Relaxed structures: Si2AsP

One point defect at a time was put into a sheet of Si2AsP: As-on-P antisite (site 1 of 3); P-on-As antisite (site 2 of 3); As vacancy (site 3 of 3). The perfect cell has 36 atoms. Its lattice was held, and the atoms relaxed.

A sheet of Si2AsP, relaxed in PBE (VASP):
36
Lattice="1.8384 -10.6705 0 9.422 7.1169 0 0 0 17.7512" pbc="T T F"
As 8.46 -2.205 6.494
As 7.847 1.352 6.494
As 7.234 4.909 6.494
As 2.083 -6.966 7.16
As 1.47 -3.409 7.16
As 0.857 0.148 7.16
P 5.598 -4.529 7.352
P 4.985 -0.972 7.352
P 4.372 2.585 7.352
Si 7.806 -4.149 7.716
Si 7.193 -0.592 7.716
Si 6.58 2.965 7.716
Si 10.42 -1.867 7.839
Si 9.807 1.69 7.839
Si 9.194 5.246 7.839
Si 5.54 -6.37 8.738
Si 4.927 -2.813 8.738
Si 4.315 0.743 8.738
Si 3.275 -6.761 9.271
Si 2.662 -3.204 9.271
Si 2.049 0.353 9.271
Si 7.87 -4.138 10.064
Si 7.257 -0.581 10.064
Si 6.644 2.976 10.064
Si 10.395 -1.871 10.19
Si 9.783 1.685 10.19
Si 9.17 5.242 10.19
P 3.167 -8.61 10.641
P 2.555 -5.053 10.641
P 1.942 -1.497 10.641
As 6.81 -6.151 10.802
As 6.197 -2.595 10.802
As 5.585 0.962 10.802
P 9.777 -3.809 11.256
P 9.164 -0.252 11.256
P 8.551 3.304 11.256

A neutral As-on-P antisite (site 1 of 3) in a sheet of Si2AsP, 36-atom cell, relaxed in PBE (VASP):
36
Lattice="1.8384 -10.6705 0 9.422 7.1169 0 0 0 17.7512" pbc="T T F"
As 8.457 -2.205 6.487
As 7.85 1.357 6.504
As 7.239 4.905 6.504
As 2.078 -6.963 7.148
As 0.854 0.144 7.148
As 1.468 -3.409 7.167
P 5.598 -4.526 7.339
P 4.987 -0.976 7.339
P 4.385 2.587 7.338
Si 7.805 -4.148 7.712
Si 7.192 -0.593 7.712
Si 6.585 2.966 7.731
Si 10.419 -1.867 7.826
Si 9.808 1.69 7.849
Si 9.195 5.247 7.849
Si 5.538 -6.37 8.717
Si 4.927 -2.814 8.73
Si 4.313 0.743 8.717
Si 3.281 -6.765 9.251
Si 2.664 -3.203 9.273
Si 2.053 0.359 9.251
Si 7.867 -4.139 10.06
Si 7.254 -0.58 10.06
Si 6.604 2.969 10.083
Si 10.395 -1.872 10.176
Si 9.807 1.657 10.201
Si 9.183 5.278 10.201
P 3.169 -8.61 10.625
P 2.577 -5.065 10.634
P 1.959 -1.478 10.634
As 6.779 -6.143 10.793
As 6.196 -2.595 10.795
As 5.559 0.944 10.793
P 9.775 -3.791 11.251
P 9.168 -0.27 11.251
As 8.554 3.305 11.423

A neutral P-on-As antisite (site 2 of 3) in a sheet of Si2AsP, 36-atom cell, relaxed in PBE (VASP):
36
Lattice="1.8384 -10.6705 0 9.422 7.1169 0 0 0 17.7512" pbc="T T F"
As 8.458 -2.186 6.488
As 7.238 4.89 6.488
P 7.848 1.352 6.661
As 2.05 -6.958 7.15
As 1.442 -3.428 7.15
As 0.856 0.147 7.152
P 5.6 -4.529 7.336
P 5.004 -0.954 7.345
P 4.396 2.574 7.345
Si 7.806 -4.149 7.701
Si 7.209 -0.558 7.727
Si 6.607 2.938 7.727
Si 10.417 -1.87 7.835
Si 9.191 5.248 7.835
Si 9.765 1.682 7.857
Si 5.546 -6.374 8.718
Si 4.932 -2.808 8.718
Si 4.318 0.744 8.74
Si 3.273 -6.761 9.249
Si 2.66 -3.204 9.249
Si 2.049 0.353 9.262
Si 7.869 -4.138 10.051
Si 7.258 -0.582 10.075
Si 6.645 2.977 10.075
Si 10.394 -1.871 10.187
Si 9.786 1.686 10.205
Si 9.169 5.242 10.187
P 3.168 -8.607 10.627
P 2.566 -5.052 10.627
P 1.943 -1.5 10.627
As 6.805 -6.148 10.791
As 6.194 -2.6 10.791
As 5.584 0.962 10.809
P 9.774 -3.81 11.249
P 9.169 -0.256 11.267
P 8.555 3.31 11.267

A neutral As vacancy (site 3 of 3) in a sheet of Si2AsP, 36-atom cell, spin-polarized, relaxed in PBE (VASP):
35
Lattice="1.8384 -10.6705 0 9.422 7.1169 0 0 0 17.7512" pbc="T T F"
As 7.165 4.88 6.448
As 7.86 1.312 6.473
As 8.705 -2.284 6.613
As 1.386 -3.337 7.128
As 2.146 -7.099 7.231
P 5.037 -0.993 7.297
P 4.358 2.62 7.304
P 5.595 -4.513 7.358
Si 7.81 -4.176 7.735
Si 7.277 -0.642 7.712
Si 6.576 2.932 7.691
Si 9.824 1.641 7.805
Si 9.065 5.334 7.822
Si 10.779 -2.199 8.032
Si 4.24 0.75 8.618
Si 5.541 -6.358 8.743
Si 4.906 -2.794 8.717
Si 2.616 -3.129 9.2
Si 1.863 0.553 9.181
Si 3.284 -6.722 9.331
Si 6.605 2.952 10.04
Si 7.866 -4.142 10.09
Si 7.224 -0.588 10.051
Si 9.774 1.695 10.155
Si 9.067 5.261 10.182
Si 10.444 -1.885 10.327
P 1.844 -1.371 10.481
P 2.527 -4.961 10.618
As 5.498 0.94 10.731
P 3.226 -8.522 10.784
As 6.807 -6.164 10.809
As 6.17 -2.6 10.791
P 9.136 -0.232 11.241
P 8.52 3.285 11.226
P 9.74 -3.825 11.358
